Relaxed structures: Ta4NbCN4

In Ta4NbCN4, one Nb atom in 4 was replaced by Mo or Sb. All runs used one cell of 40 atoms, in which the atoms and the lattice relaxed.

Ta4NbCN4 (P3m1), relaxed in PBEsol:
{"group": "P3m1", "cell": {"a": 2.945, "c": 14.316}, "sites": [["C", "1c", "2/3", "1/3", 0.8003], ["N", "1c", "2/3", "1/3", 0.0024], ["N", "1c", "2/3", "1/3", 0.2004], ["N", "1c", "2/3", "1/3", 0.3997], ["N", "1c", "2/3", "1/3", 0.597], ["Nb", "1b", "1/3", "2/3", 0.7008], ["Ta", "1b", "1/3", "2/3", 0.1001], ["Ta", "1b", "1/3", "2/3", 0.3002], ["Ta", "1b", "1/3", "2/3", 0.5003], ["Ta", "1b", "1/3", "2/3", 0.8989]]}

Mo substituting for Nb in Ta4NbCN4 (P3m1), 1 in 4, relaxed in r2SCAN:
{"group": "P3m1", "cell": {"a": 5.907, "c": 14.376}, "sites": [["C", "1b", "1/3", "2/3", 0.8004], ["C", "3d", 0.3314, 0.1657, 0.7988], ["Mo", "1a", 0, 0, 0.7014], ["N", "1b", "1/3", "2/3", 0.002], ["N", "1b", "1/3", "2/3", 0.2004], ["N", "1b", "1/3", "2/3", 0.3998], ["N", "1b", "1/3", "2/3", 0.5966], ["N", "3d", 0.3327, 0.1663, 0.0021], ["N", "3d", 0.3327, 0.1663, 0.5979], ["N", "3d", 0.3329, 0.1664, 0.4001], ["N", "3d", 0.3334, 0.1667, 0.2004], ["Nb", "3d", 0.5004, 0.0008, 0.7011], ["Ta", "1a", 0, 0, 0.1], ["Ta", "1a", 0, 0, 0.3004], ["Ta", "1a", 0, 0, 0.5011], ["Ta", "1a", 0, 0, 0.898], ["Ta", "3d", 0.0009, 0.5004, 0.5006], ["Ta", "3d", 0.0013, 0.5006, 0.8986], ["Ta", "3d", 0.5, 0.0001, 0.3003], ["Ta", "3d", 0.5, 0.0001, 0.1]]}

Mo substituting for Nb in Ta4NbCN4 (P3m1), 1 in 4, relaxed in PBEsol:
{"group": "P3m1", "cell": {"a": 5.878, "c": 14.304}, "sites": [["C", "1b", "1/3", "2/3", 0.8001], ["C", "3d", 0.331, 0.1655, 0.7985], ["Mo", "1a", 0, 0, 0.7011], ["N", "1b", "1/3", "2/3", 0.0018], ["N", "1b", "1/3", "2/3", 0.2004], ["N", "1b", "1/3", "2/3", 0.3999], ["N", "1b", "1/3", "2/3", 0.597], ["N", "3d", 0.3323, 0.1662, 0.5984], ["N", "3d", 0.3327, 0.1663, 0.0019], ["N", "3d", 0.3329, 0.1664, 0.4002], ["N", "3d", 0.3334, 0.1667, 0.2004], ["Nb", "3d", 0.5002, 0.0004, 0.7008], ["Ta", "1a", 0, 0, 0.1], ["Ta", "1a", 0, 0, 0.3004], ["Ta", "1a", 0, 0, 0.5011], ["Ta", "1a", 0, 0, 0.8983], ["Ta", "3d", 0.0008, 0.5004, 0.5007], ["Ta", "3d", 0.0011, 0.5006, 0.8988], ["Ta", "3d", 0.5, 0.0001, 0.3003], ["Ta", "3d", 0.5001, 0.0001, 0.1]]}

Sb substituting for Nb in Ta4NbCN4 (P3m1), 1 in 4, relaxed in r2SCAN:
{"group": "P3m1", "cell": {"a": 5.932, "c": 14.524}, "sites": [["C", "1b", "1/3", "2/3", 0.7981], ["C", "3d", 0.3513, 0.1756, 0.8088], ["N", "1b", "1/3", "2/3", 0.0051], ["N", "1b", "1/3", "2/3", 0.1999], ["N", "1b", "1/3", "2/3", 0.3966], ["N", "1b", "1/3", "2/3", 0.5953], ["N", "3d", 0.3332, 0.1666, 0.2005], ["N", "3d", 0.3334, 0.1667, 0.3973], ["N", "3d", 0.3345, 0.1673, 0.0043], ["N", "3d", 0.3489, 0.1745, 0.5872], ["Nb", "3d", 0.5014, 0.0028, 0.6984], ["Sb", "1a", 0, 0, 0.718], ["Ta", "1a", 0, 0, 0.102], ["Ta", "1a", 0, 0, 0.2997], ["Ta", "1a", 0, 0, 0.499], ["Ta", "1a", 0, 0, 0.9064], ["Ta", "3d", 0.0003, 0.5001, 0.299], ["Ta", "3d", 0.0048, 0.5024, 0.8999], ["Ta", "3d", 0.5, 0.0001, 0.1009], ["Ta", "3d", 0.5009, 0.0018, 0.497]]}

Sb substituting for Nb in Ta4NbCN4 (P3m1), 1 in 4, relaxed in PBEsol:
{"group": "P3m1", "cell": {"a": 5.903, "c": 14.444}, "sites": [["C", "1b", "1/3", "2/3", 0.7981], ["C", "3d", 0.3518, 0.1759, 0.8082], ["N", "1b", "1/3", "2/3", 0.005], ["N", "1b", "1/3", "2/3", 0.1999], ["N", "1b", "1/3", "2/3", 0.3968], ["N", "1b", "1/3", "2/3", 0.5957], ["N", "3d", 0.3332, 0.1666, 0.2005], ["N", "3d", 0.3333, 0.1667, 0.3974], ["N", "3d", 0.3345, 0.1672, 0.0042], ["N", "3d", 0.349, 0.1745, 0.5878], ["Nb", "3d", 0.5012, 0.0023, 0.6983], ["Sb", "1a", 0, 0, 0.7163], ["Ta", "1a", 0, 0, 0.1019], ["Ta", "1a", 0, 0, 0.2997], ["Ta", "1a", 0, 0, 0.4991], ["Ta", "1a", 0, 0, 0.906], ["Ta", "3d", 0.0003, 0.5002, 0.2991], ["Ta", "3d", 0.0041, 0.502, 0.9002], ["Ta", "3d", 0.5, 0, 0.1009], ["Ta", "3d", 0.5009, 0.0018, 0.4972]]}
